Relaxed structures: Co2FeAl

In Co2FeAl, every Al atom was replaced by Mg, Cd or In. Each began in the structure of Co2FeAl, and the atoms and the lattice relaxed within its symmetry.

Co2FeIn (Fm-3m), spin-polarized, relaxed in PBE (VASP):
{"group": "Fm-3m", "cell": {"a": 5.975}, "sites": [["Co", "8c", 0.25, 0.25, 0.25], ["Fe", "4a", 0, 0, 0], ["In", "4b", 0, 0, 0.5]]}

Co2FeCd (Fm-3m), held on the lattice of Co2FeAl, spin-polarized, relaxed in PBE (VASP):
{"group": "Fm-3m", "cell": {"a": 5.696}, "sites": [["Cd", "4b", 0, 0, 0.5], ["Co", "8c", 0.25, 0.25, 0.25], ["Fe", "4a", 0, 0, 0]]}
